Relaxed structures: Zr3NiCu2Al3

In Zr3NiCu2Al3, one Cu atom in 6 was replaced by Fe, Zn or Ag. All runs used one cell of 27 atoms, in which the atoms and the lattice relaxed.

Zr3NiCu2Al3 (P31m), relaxed in r2SCAN:
{"group": "P31m", "cell": {"a": 6.522, "c": 3.972}, "sites": [["Al", "3c", 0, 0.757, 0.4999], ["Cu", "2b", "1/3", "2/3", 0.5002], ["Ni", "1a", 0, 0, 0.9999], ["Zr", "3c", 0, 0.4088, 0]]}

Zr3NiCu2Al3 (P31m), relaxed in PBEsol:
{"group": "P31m", "cell": {"a": 6.493, "c": 3.934}, "sites": [["Al", "3c", 0, 0.7557, 0.5001], ["Cu", "2b", "1/3", "2/3", 0.4998], ["Ni", "1a", 0, 0, 0.0001], ["Zr", "3c", 0, 0.4092, 0]]}

Zr3NiCu2Al3 (P31m), relaxed in r2SCAN+rVV10:
{"group": "P31m", "cell": {"a": 6.507, "c": 3.962}, "sites": [["Al", "3c", 0, 0.7569, 0.5001], ["Cu", "2b", "1/3", "2/3", 0.4998], ["Ni", "1a", 0, 0, 0.0001], ["Zr", "3c", 0, 0.4091, 0]]}

Zr3NiCu2Al3 (P31m), relaxed in HSE06:
{"group": "P31m", "cell": {"a": 6.504, "c": 4.009}, "sites": [["Al", "3c", 0, 0.7569, 0.5], ["Cu", "2b", "1/3", "2/3", 0.5], ["Ni", "1a", 0, 0, 0.9999], ["Zr", "3c", 0, 0.4052, 0.0001]]}

Fe substituting for Cu in Zr3NiCu2Al3 (P31m), 1 in 6, relaxed in r2SCAN:
{"group": "R3", "cell": {"a": 11.384, "c": 11.675}, "sites": [["Al", "9b", 0.0772, 0.4937, 0.1655], ["Al", "9b", 0.0785, 0.2502, 0.1685], ["Al", "9b", 0.0802, 0.252, 0.8324], ["Cu", "3a", 0, 0, 0.1658], ["Cu", "3a", 0, 0, 0.8348], ["Cu", "9b", 0.0038, 0.6705, 0.8338], ["Fe", "3a", 0, 0, 0.499], ["Ni", "9b", 0.0022, 0.3351, 0.6666], ["Zr", "9b", 0.1905, 0.132, 0.6582], ["Zr", "9b", 0.1925, 0.1329, 0.3413], ["Zr", "9b", 0.1956, 0.1377, 0.0004]]}

Fe substituting for Cu in Zr3NiCu2Al3 (P31m), 1 in 6, relaxed in PBEsol:
{"group": "R3", "cell": {"a": 11.339, "c": 11.549}, "sites": [["Al", "9b", 0.077, 0.4945, 0.1652], ["Al", "9b", 0.079, 0.2497, 0.1686], ["Al", "9b", 0.0808, 0.2514, 0.8327], ["Cu", "3a", 0, 0, 0.166], ["Cu", "3a", 0, 0, 0.8352], ["Cu", "9b", 0.0037, 0.6703, 0.8338], ["Fe", "3a", 0, 0, 0.4986], ["Ni", "9b", 0.0024, 0.3348, 0.6667], ["Zr", "9b", 0.1901, 0.1314, 0.6578], ["Zr", "9b", 0.1925, 0.1327, 0.3415], ["Zr", "9b", 0.1957, 0.7249, 0.6672]]}

Fe substituting for Cu in Zr3NiCu2Al3 (P31m), 1 in 6, relaxed in r2SCAN+rVV10:
{"group": "R3", "cell": {"a": 11.355, "c": 11.643}, "sites": [["Al", "9b", 0.0773, 0.4938, 0.8322], ["Al", "9b", 0.0786, 0.2503, 0.8351], ["Al", "9b", 0.0802, 0.252, 0.4992], ["Cu", "3a", 0, 0, 0.5016], ["Cu", "3a", 0, 0, 0.8326], ["Cu", "9b", 0, 0.6629, 0.1671], ["Fe", "3a", 0, 0, 0.1656], ["Ni", "9b", 0.0022, 0.3349, 0.3333], ["Zr", "9b", 0.1906, 0.1322, 0.3251], ["Zr", "9b", 0.1925, 0.1331, 0.0077], ["Zr", "9b", 0.1956, 0.7245, 0.3338]]}

Fe substituting for Cu in Zr3NiCu2Al3 (P31m), 1 in 6, relaxed in HSE06:
{"group": "R3", "cell": {"a": 11.493, "c": 11.481}, "sites": [["Al", "9b", 0.0751, 0.493, 0.8318], ["Al", "9b", 0.0778, 0.2495, 0.8356], ["Al", "9b", 0.0806, 0.2522, 0.4989], ["Cu", "3a", 0, 0, 0.5013], ["Cu", "3a", 0, 0, 0.8341], ["Cu", "9b", 0.0003, 0.662, 0.1671], ["Fe", "3a", 0, 0, 0.1652], ["Ni", "9b", 0.0025, 0.3349, 0.3333], ["Zr", "9b", 0.1906, 0.1309, 0.3217], ["Zr", "9b", 0.1928, 0.1313, 0.0109], ["Zr", "9b", 0.1961, 0.1363, 0.6671]]}

Zn substituting for Cu in Zr3NiCu2Al3 (P31m), 1 in 6, relaxed in r2SCAN:
{"group": "R3", "cell": {"a": 11.313, "c": 11.942}, "sites": [["Al", "9b", 0.0777, 0.4931, 0.1667], ["Al", "9b", 0.0806, 0.4951, 0.8333], ["Al", "9b", 0.081, 0.4963, 0.5], ["Cu", "3a", 0, 0, 0.1666], ["Cu", "3a", 0, 0, 0.8335], ["Cu", "9b", 0.0009, 0.6668, 0.1667], ["Ni", "9b", 0.0004, 0.3335, 0.6667], ["Zn", "3a", 0, 0, 0.4998], ["Zr", "9b", 0.1959, 0.7279, 0.9988], ["Zr", "9b", 0.196, 0.7279, 0.3344], ["Zr", "9b", 0.1967, 0.136, 0.0002]]}

Zn substituting for Cu in Zr3NiCu2Al3 (P31m), 1 in 6, relaxed in PBEsol:
{"group": "R3", "cell": {"a": 11.263, "c": 11.826}, "sites": [["Al", "9b", 0.0782, 0.4941, 0.8334], ["Al", "9b", 0.081, 0.496, 0.4998], ["Al", "9b", 0.0814, 0.497, 0.1667], ["Cu", "3a", 0, 0, 0.5003], ["Cu", "3a", 0, 0, 0.8331], ["Cu", "9b", 0.001, 0.6669, 0.8333], ["Ni", "9b", 0.0001, 0.3335, 0], ["Zn", "3a", 0, 0, 0.1665], ["Zr", "9b", 0.1959, 0.7278, 0.6654], ["Zr", "9b", 0.1961, 0.7279, 0.0011], ["Zr", "9b", 0.1969, 0.136, 0.6669]]}

Zn substituting for Cu in Zr3NiCu2Al3 (P31m), 1 in 6, relaxed in r2SCAN+rVV10:
{"group": "R3", "cell": {"a": 11.286, "c": 11.91}, "sites": [["Al", "9b", 0.0778, 0.4932, 0.1667], ["Al", "9b", 0.0806, 0.4952, 0.8333], ["Al", "9b", 0.081, 0.4963, 0.5], ["Cu", "3a", 0, 0, 0.1666], ["Cu", "3a", 0, 0, 0.8335], ["Cu", "9b", 0.0009, 0.6669, 0.1667], ["Ni", "9b", 0.0003, 0.3335, 0.6667], ["Zn", "3a", 0, 0, 0.4998], ["Zr", "9b", 0.1958, 0.7277, 0.9988], ["Zr", "9b", 0.1959, 0.7277, 0.3344], ["Zr", "9b", 0.1966, 0.1361, 0.0002]]}

Zn substituting for Cu in Zr3NiCu2Al3 (P31m), 1 in 6, relaxed in HSE06:
{"group": "R3", "cell": {"a": 11.31, "c": 11.984}, "sites": [["Al", "9b", 0.0772, 0.4928, 0.8333], ["Al", "9b", 0.0808, 0.4952, 0.5], ["Al", "9b", 0.081, 0.4964, 0.1667], ["Cu", "3a", 0, 0, 0.5005], ["Cu", "3a", 0, 0, 0.8331], ["Cu", "9b", 0.0008, 0.6669, 0.8333], ["Ni", "9b", 0.0002, 0.3333, 0.3333], ["Zn", "3a", 0, 0, 0.1664], ["Zr", "9b", 0.1967, 0.7293, 0.6657], ["Zr", "9b", 0.1969, 0.7293, 0.0007], ["Zr", "9b", 0.1976, 0.1352, 0.667]]}

Ag substituting for Cu in Zr3NiCu2Al3 (P31m), 1 in 6, relaxed in r2SCAN:
{"group": "R3", "cell": {"a": 11.352, "c": 11.985}, "sites": [["Ag", "3a", 0, 0, 0.1666], ["Al", "9b", 0.0752, 0.4914, 0.8341], ["Al", "9b", 0.0808, 0.2519, 0.8332], ["Al", "9b", 0.0814, 0.2517, 0.4994], ["Cu", "3a", 0, 0, 0.4989], ["Cu", "3a", 0, 0, 0.8343], ["Cu", "9b", 0.0009, 0.667, 0.8333], ["Ni", "9b", 0.0002, 0.3346, 0.3334], ["Zr", "9b", 0.1943, 0.7294, 0.6629], ["Zr", "9b", 0.1946, 0.7298, 0.0035], ["Zr", "9b", 0.1964, 0.1351, 0.6668]]}

Ag substituting for Cu in Zr3NiCu2Al3 (P31m), 1 in 6, relaxed in PBEsol:
{"group": "R3", "cell": {"a": 11.301, "c": 11.865}, "sites": [["Ag", "3a", 0, 0, 0.4999], ["Al", "9b", 0.0757, 0.4924, 0.1675], ["Al", "9b", 0.081, 0.2513, 0.1668], ["Al", "9b", 0.0818, 0.2512, 0.8325], ["Cu", "3a", 0, 0, 0.1681], ["Cu", "3a", 0, 0, 0.8319], ["Cu", "9b", 0.0008, 0.667, 0.1667], ["Ni", "9b", 0.0005, 0.3348, 0.6667], ["Zr", "9b", 0.1941, 0.7293, 0.9965], ["Zr", "9b", 0.1943, 0.7295, 0.3365], ["Zr", "9b", 0.1959, 0.1351, 0.0002]]}

Ag substituting for Cu in Zr3NiCu2Al3 (P31m), 1 in 6, relaxed in r2SCAN+rVV10:
{"group": "R3", "cell": {"a": 11.326, "c": 11.948}, "sites": [["Ag", "3a", 0, 0, 0.1666], ["Al", "9b", 0.0753, 0.4915, 0.8341], ["Al", "9b", 0.0808, 0.2519, 0.8333], ["Al", "9b", 0.0814, 0.2517, 0.4994], ["Cu", "3a", 0, 0, 0.4989], ["Cu", "3a", 0, 0, 0.8344], ["Cu", "9b", 0.0009, 0.667, 0.8333], ["Ni", "9b", 0.0003, 0.3346, 0.3334], ["Zr", "9b", 0.1942, 0.7291, 0.663], ["Zr", "9b", 0.1945, 0.7295, 0.0034], ["Zr", "9b", 0.1962, 0.1353, 0.6669]]}

Ag substituting for Cu in Zr3NiCu2Al3 (P31m), 1 in 6, relaxed in HSE06:
{"group": "R3", "cell": {"a": 11.319, "c": 12.087}, "sites": [["Ag", "3a", 0, 0, 0.1666], ["Al", "9b", 0.0753, 0.4913, 0.834], ["Al", "9b", 0.0806, 0.2517, 0.8333], ["Al", "9b", 0.0816, 0.4965, 0.1661], ["Cu", "3a", 0, 0, 0.499], ["Cu", "3a", 0, 0, 0.8342], ["Cu", "9b", 0.001, 0.667, 0.8333], ["Ni", "9b", 0.0004, 0.3345, "1/3"], ["Zr", "9b", 0.1956, 0.7314, 0.6632], ["Zr", "9b", 0.196, 0.7319, 0.0033], ["Zr", "9b", 0.1975, 0.1343, 0.6669]]}
